Relaxed structures: HgZnSTe

In HgZnSTe, one Te atom in 8 (next to 4 Hg) was replaced by Cl or As. All runs used one cell of 32 atoms, in which the atoms and the lattice relaxed.

HgZnSTe (P-4m2), relaxed in r2SCAN (VASP):
{"group": "P-4m2", "cell": {"a": 4.235, "c": 12.074}, "sites": [["Hg", "2g", 0, 0.5, 0.6512], ["S", "2f", 0.5, 0.5, 0.2243], ["Te", "1a", 0, 0, 0], ["Te", "1d", 0, 0, 0.5], ["Zn", "2g", 0, 0.5, 0.1276]]}

HgZnSTe (P-4m2), relaxed in PBEsol (VASP):
{"group": "P-4m2", "cell": {"a": 4.203, "c": 11.988}, "sites": [["Hg", "2g", 0, 0.5, 0.3487], ["S", "2e", 0, 0, 0.2251], ["Te", "1b", 0.5, 0.5, 0], ["Te", "1c", 0.5, 0.5, 0.5], ["Zn", "2g", 0, 0.5, 0.8717]]}

HgZnSTe (P-4m2), relaxed in vdW-DF3-opt2 (Quantum ESPRESSO):
{"group": "P-4m2", "cell": {"a": 4.235, "c": 12.138}, "sites": [["Hg", "2g", 0, 0.5, 0.6523], ["S", "2f", 0.5, 0.5, 0.2238], ["Te", "1a", 0, 0, 0], ["Te", "1d", 0, 0, 0.5], ["Zn", "2g", 0, 0.5, 0.1277]]}

Cl substituting for Te (next to 4 Hg) in HgZnSTe (P-4m2), 1 in 8, relaxed in r2SCAN (VASP):
{"group": "I-4m2", "cell": {"a": 8.415, "c": 24.526}, "sites": [["Cl", "2a", 0, 0, 0], ["Hg", "8i", 0, 0.2443, 0.5771], ["Hg", "8i", 0, 0.2653, 0.0766], ["S", "16j", 0.2474, 0.2484, 0.8622], ["Te", "2b", 0, 0, 0.5], ["Te", "2c", 0, 0.5, 0.25], ["Te", "2d", 0, 0.5, 0.75], ["Te", "4e", 0, 0, 0.2514], ["Te", "4f", 0, 0.5, 0.5023], ["Zn", "8i", 0, 0.2485, 0.813], ["Zn", "8i", 0, 0.2515, 0.3143]]}

Cl substituting for Te (next to 4 Hg) in HgZnSTe (P-4m2), 1 in 8, relaxed in PBEsol (VASP):
{"group": "I-4m2", "cell": {"a": 8.36, "c": 24.262}, "sites": [["Cl", "2a", 0, 0, 0], ["Hg", "8i", 0, 0.2447, 0.577], ["Hg", "8i", 0, 0.2635, 0.0763], ["S", "16j", 0.2472, 0.2484, 0.8627], ["Te", "2b", 0, 0, 0.5], ["Te", "2c", 0, 0.5, 0.25], ["Te", "2d", 0, 0.5, 0.75], ["Te", "4e", 0, 0, 0.2517], ["Te", "4f", 0, 0.5, 0.5024], ["Zn", "8i", 0, 0.2484, 0.8132], ["Zn", "8i", 0, 0.2518, 0.3148]]}

Cl substituting for Te (next to 4 Hg) in HgZnSTe (P-4m2), 1 in 8, relaxed in vdW-DF3-opt2 (Quantum ESPRESSO):
{"group": "I-4m2", "cell": {"a": 8.413, "c": 24.595}, "sites": [["Cl", "2a", 0, 0, 0], ["Hg", "8i", 0, 0.2439, 0.5778], ["Hg", "8i", 0, 0.2633, 0.0761], ["S", "16j", 0.247, 0.2477, 0.8621], ["Te", "2b", 0, 0, 0.5], ["Te", "2c", 0, 0.5, 0.25], ["Te", "2d", 0, 0.5, 0.75], ["Te", "4e", 0, 0, 0.2519], ["Te", "4f", 0, 0.5, 0.5028], ["Zn", "8i", 0, 0.2481, 0.8129], ["Zn", "8i", 0, 0.2521, 0.3146]]}

As substituting for Te (next to 4 Hg) in HgZnSTe (P-4m2), 1 in 8, spin-polarized, relaxed in r2SCAN (VASP):
{"group": "I-4m2", "cell": {"a": 8.367, "c": 24.333}, "sites": [["As", "2a", 0, 0, 0], ["Hg", "8i", 0, 0.2285, 0.0709], ["Hg", "8i", 0, 0.252, 0.5761], ["S", "16j", 0.2467, 0.2488, 0.1367], ["Te", "2b", 0, 0, 0.5], ["Te", "2c", 0, 0.5, 0.25], ["Te", "2d", 0, 0.5, 0.75], ["Te", "4e", 0, 0, 0.2516], ["Te", "4f", 0, 0.5, 0.001], ["Zn", "8i", 0, 0.2487, 0.8137], ["Zn", "8i", 0, 0.2524, 0.3153]]}

As substituting for Te (next to 4 Hg) in HgZnSTe (P-4m2), 1 in 8, spin-polarized, relaxed in PBEsol (VASP):
{"group": "I-4m2", "cell": {"a": 8.3, "c": 24.179}, "sites": [["As", "2a", 0, 0, 0], ["Hg", "8i", 0, 0.2297, 0.0714], ["Hg", "8i", 0, 0.2519, 0.5759], ["S", "16j", 0.247, 0.249, 0.1364], ["Te", "2b", 0, 0, 0.5], ["Te", "2c", 0, 0.5, 0.25], ["Te", "2d", 0, 0.5, 0.75], ["Te", "4e", 0, 0, 0.2512], ["Te", "4f", 0, 0.5, 0.0011], ["Zn", "8i", 0, 0.2491, 0.8143], ["Zn", "8i", 0, 0.2517, 0.3153]]}
